Relaxed structures: TaSi2

In TaSi2, one Ta atom in 9 was replaced by Sc, Mn or Sn. All runs used one cell of 27 atoms, in which the atoms and the lattice relaxed.

TaSi2 (P3112), relaxed in HSE06:
{"group": "P3_112", "cell": {"a": 4.779, "c": 6.546}, "sites": [["Si", "3a", 0.3499, 0.175, 0], ["Si", "3a", 0.5081, 0.0163, "2/3"], ["Ta", "3a", 0.1665, 0.3331, "2/3"]]}

Sc substituting for Ta in TaSi2 (P3112), 1 in 9, relaxed in r2SCAN:
27
Lattice="2.3962 -4.1467 -6.5953 -4.7907 0 -6.5947 2.3962 4.1467 -6.5953" pbc="T T T"
Ta -1.19 -2.077 -15.382
Si 1.145 -0.657 -15.386
Si -1.14 0.659 -15.388
Si 0.001 -1.286 -13.19
Ta 2.402 -0.003 -13.184
Si 0.001 1.289 -13.19
Si -1.236 -3.474 -10.966
Ta 1.192 -2.077 -10.999
Si -1.143 -0.657 -10.994
Si 3.643 -0.672 -10.984
Si 1.142 0.659 -10.992
Ta -1.182 2.082 -10.994
Si 1.244 -3.482 -8.796
Ta -1.212 -2.065 -8.791
Si -3.631 -0.668 -8.815
Si 1.15 -0.672 -8.802
Si -1.158 0.673 -8.82
Ta 1.206 2.067 -8.794
Si 2.374 -2.839 -6.603
Si 0.018 -1.309 -6.603
Sc -2.395 0.006 -6.595
Ta 2.391 -0.003 -6.602
Si 0.022 1.308 -6.588
Si 2.379 2.838 -6.588
Ta 1.191 -2.08 -4.396
Si -1.159 -0.668 -4.375
Si 1.153 0.665 -4.395

Sc substituting for Ta in TaSi2 (P3112), 1 in 9, relaxed in PBEsol:
27
Lattice="2.3859 -4.1305 -6.5887 -4.7705 0 -6.5882 2.3859 4.1305 -6.5887" pbc="T T T"
Ta -1.186 -2.068 -15.367
Si 1.146 -0.658 -15.371
Si -1.142 0.66 -15.372
Si 0.001 -1.292 -13.177
Ta 2.392 -0.003 -13.172
Si 0.001 1.295 -13.177
Si -1.223 -3.459 -10.96
Ta 1.188 -2.068 -10.987
Si -1.144 -0.658 -10.984
Si 3.623 -0.671 -10.974
Si 1.144 0.66 -10.982
Ta -1.179 2.073 -10.982
Si 1.234 -3.466 -8.786
Ta -1.205 -2.057 -8.783
Si -3.609 -0.667 -8.802
Si 1.15 -0.671 -8.792
Si -1.161 0.672 -8.805
Ta 1.2 2.06 -8.785
Si 2.37 -2.82 -6.594
Si 0.012 -1.312 -6.595
Sc -2.385 0.005 -6.588
Ta 2.38 -0.003 -6.594
Si 0.016 1.311 -6.583
Si 2.374 2.818 -6.583
Ta 1.187 -2.07 -4.392
Si -1.161 -0.667 -4.375
Si 1.152 0.665 -4.391

Sc substituting for Ta in TaSi2 (P3112), 1 in 9, relaxed in HSE06:
27
Lattice="2.3959 -4.147 -6.5841 -4.7895 0 -6.5833 2.3959 4.147 -6.5841" pbc="T T T"
Ta -1.188 -2.078 -15.353
Si 1.147 -0.657 -15.361
Si -1.141 0.659 -15.363
Si 0.001 -1.286 -13.168
Ta 2.403 -0.003 -13.16
Si 0.001 1.29 -13.168
Ta 1.191 -2.078 -10.982
Si -1.144 -0.657 -10.975
Si 3.642 -0.673 -10.963
Si 1.144 0.659 -10.972
Ta -1.179 2.083 -10.975
Si -1.233 -3.473 -10.946
Si 1.242 -3.481 -8.782
Ta -1.214 -2.064 -8.776
Si -3.625 -0.669 -8.801
Si 1.15 -0.673 -8.789
Si -1.16 0.674 -8.806
Ta 1.208 2.066 -8.779
Si 2.375 -2.841 -6.591
Si 0.016 -1.307 -6.592
Sc -2.394 0.008 -6.584
Ta 2.389 -0.003 -6.592
Si 0.022 1.306 -6.576
Si 2.38 2.84 -6.576
Ta 1.189 -2.081 -4.389
Si -1.163 -0.669 -4.366
Si 1.154 0.666 -4.386

Mn substituting for Ta in TaSi2 (P3112), 1 in 9, relaxed in r2SCAN:
27
Lattice="2.3524 -4.1226 -6.5321 -4.7147 0 -6.5356 2.3524 4.1226 -6.5321" pbc="T T T"
Ta -1.2 -2.05 -15.265
Si 1.114 -0.656 -15.241
Si -1.126 0.673 -15.249
Si -2.318 -2.832 -13.08
Si -0.007 -1.323 -13.067
Ta 2.36 -0.004 -13.062
Si -0.007 1.308 -13.067
Si -2.302 2.834 -13.054
Si -1.18 -3.493 -10.945
Ta 1.187 -2.05 -10.868
Si -1.127 -0.656 -10.892
Si 3.596 -0.649 -10.891
Si 1.113 0.673 -10.884
Ta -1.194 2.046 -10.869
Si 1.234 -3.48 -8.711
Ta -1.171 -2.077 -8.732
Si -3.535 -0.64 -8.669
Si 1.105 -0.649 -8.707
Si -1.185 0.63 -8.656
Ta 1.177 2.071 -8.677
Si -0.063 -1.289 -6.547
Mn -2.359 0.007 -6.534
Ta 2.342 -0.004 -6.535
Si -0.047 1.291 -6.521
Ta 1.172 -2.052 -4.389
Si -1.183 -0.64 -4.4
Si 1.115 0.643 -4.354

Mn substituting for Ta in TaSi2 (P3112), 1 in 9, relaxed in PBEsol:
27
Lattice="2.3466 -4.1078 -6.5283 -4.7027 0 -6.5318 2.3466 4.1078 -6.5283" pbc="T T T"
Ta -1.196 -2.045 -15.256
Si 1.117 -0.656 -15.232
Si -1.128 0.673 -15.24
Si -2.317 -2.811 -13.073
Si -0.006 -1.327 -13.059
Ta 2.354 -0.002 -13.055
Si -0.006 1.317 -13.059
Si -2.302 2.814 -13.046
Si -1.177 -3.476 -10.942
Ta 1.183 -2.045 -10.862
Si -1.13 -0.656 -10.886
Si 3.58 -0.651 -10.884
Si 1.115 0.673 -10.878
Ta -1.192 2.039 -10.862
Si 1.226 -3.464 -8.707
Ta -1.167 -2.068 -8.728
Si 1.11 -0.651 -8.702
Si -3.525 -0.642 -8.662
Ta 1.174 2.063 -8.674
Si -1.182 0.632 -8.648
Si -0.058 -1.294 -6.543
Mn -2.353 0.004 -6.531
Ta 2.336 -0.002 -6.531
Si -0.043 1.297 -6.517
Ta 1.169 -2.045 -4.384
Si -1.18 -0.642 -4.399
Si 1.117 0.644 -4.351

Mn substituting for Ta in TaSi2 (P3112), 1 in 9, relaxed in HSE06:
27
Lattice="2.3499 -4.1247 -6.5193 -4.7131 0 -6.5241 2.3499 4.1247 -6.5193" pbc="T T T"
Ta -1.204 -2.048 -15.237
Si 1.111 -0.655 -15.215
Si -1.131 0.676 -15.224
Si -2.319 -2.841 -13.06
Si -0.009 -1.321 -13.042
Ta 2.355 -0.01 -13.035
Si -0.009 1.293 -13.042
Si -2.295 2.842 -13.027
Si -1.176 -3.489 -10.923
Si -1.129 -0.655 -10.869
Si 3.594 -0.652 -10.868
Si 1.114 0.676 -10.86
Ta 1.187 -2.048 -10.846
Ta -1.192 2.046 -10.85
Si 1.226 -3.48 -8.695
Ta -1.176 -2.079 -8.715
Si 1.102 -0.652 -8.691
Si -3.528 -0.644 -8.655
Ta 1.175 2.073 -8.654
Si -1.192 0.636 -8.641
Si -0.072 -1.282 -6.537
Mn -2.359 0.014 -6.523
Ta 2.34 -0.01 -6.525
Si -0.049 1.284 -6.505
Ta 1.17 -2.051 -4.387
Si -1.19 -0.644 -4.39
Si 1.12 0.645 -4.345

Sn substituting for Ta in TaSi2 (P3112), 1 in 9, relaxed in r2SCAN:
27
Lattice="2.3704 -4.1819 -6.6688 -4.7738 0 -6.6807 2.3704 4.1819 -6.6688" pbc="T T T"
Ta -1.187 -2.086 -15.593
Si 1.113 -0.663 -15.556
Si -1.168 0.674 -15.575
Si -0.022 -1.26 -13.346
Ta 2.381 0 -13.335
Si -0.022 1.178 -13.346
Ta 1.143 -2.086 -11.098
Si -1.157 -0.663 -11.135
Si 3.616 -0.658 -11.094
Si 1.124 0.674 -11.117
Ta -1.158 2.139 -11.148
Si -1.221 -3.464 -11.003
Si -3.645 -0.679 -9.027
Si -1.194 0.718 -9.019
Si 1.227 -3.481 -8.875
Ta -1.257 -2.043 -8.874
Si 1.113 -0.658 -8.916
Ta 1.174 2.071 -8.869
Si 2.311 -2.78 -6.721
Si 0.108 -1.425 -6.723
Sn -2.392 -0.122 -6.677
Ta 2.349 0 -6.675
Si 0.049 1.401 -6.621
Si 2.251 2.757 -6.619
Ta 1.186 -2.111 -4.472
Si 1.132 0.701 -4.467
Si -1.14 -0.679 -4.327

Sn substituting for Ta in TaSi2 (P3112), 1 in 9, relaxed in PBEsol:
27
Lattice="2.3611 -4.1697 -6.663 -4.7577 0 -6.6757 2.3611 4.1697 -6.663" pbc="T T T"
Ta -1.189 -2.076 -15.582
Si -1.172 0.679 -15.561
Si 1.113 -0.664 -15.543
Si -0.024 -1.269 -13.334
Ta 2.372 -0.002 -13.324
Si -0.024 1.18 -13.334
Ta 1.142 -2.076 -11.087
Si -1.16 -0.664 -11.126
Si 3.597 -0.656 -11.086
Si 1.124 0.679 -11.108
Ta -1.157 2.131 -11.138
Si -1.216 -3.453 -10.999
Si -3.633 -0.677 -9.015
Si -1.193 0.717 -9.007
Si 1.212 -3.467 -8.867
Ta -1.251 -2.039 -8.868
Si 1.114 -0.656 -8.907
Ta 1.167 2.067 -8.861
Si 2.311 -2.772 -6.71
Si 0.099 -1.428 -6.712
Sn -2.385 -0.124 -6.671
Ta 2.339 -0.002 -6.67
Si 0.039 1.398 -6.62
Si 2.25 2.742 -6.618
Ta 1.183 -2.103 -4.469
Si 1.137 0.703 -4.463
Si -1.136 -0.677 -4.328

Sn substituting for Ta in TaSi2 (P3112), 1 in 9, relaxed in HSE06:
27
Lattice="2.3639 -4.187 -6.6544 -4.7744 0 -6.671 2.3639 4.187 -6.6544" pbc="T T T"
Ta -1.194 -2.082 -15.571
Si 1.102 -0.655 -15.529
Si -1.181 0.679 -15.546
Si -0.031 -1.28 -13.32
Ta 2.375 0.001 -13.308
Si -0.031 1.163 -13.32
Ta 1.132 -2.082 -11.069
Si -1.164 -0.655 -11.111
Si 3.608 -0.651 -11.069
Si 1.119 0.679 -11.093
Ta -1.159 2.148 -11.128
Si -1.215 -3.457 -10.988
Si -3.648 -0.674 -9.016
Si -1.211 0.73 -8.998
Si 1.218 -3.477 -8.854
Ta -1.267 -2.039 -8.857
Si 1.104 -0.651 -8.9
Ta 1.164 2.077 -8.849
Si 2.326 -2.792 -6.703
Si 0.108 -1.434 -6.711
Sn -2.395 -0.181 -6.665
Ta 2.337 0.001 -6.661
Si 0.023 1.395 -6.612
Si 2.24 2.753 -6.604
Ta 1.184 -2.11 -4.465
Si 1.13 0.71 -4.46
Si -1.142 -0.674 -4.315
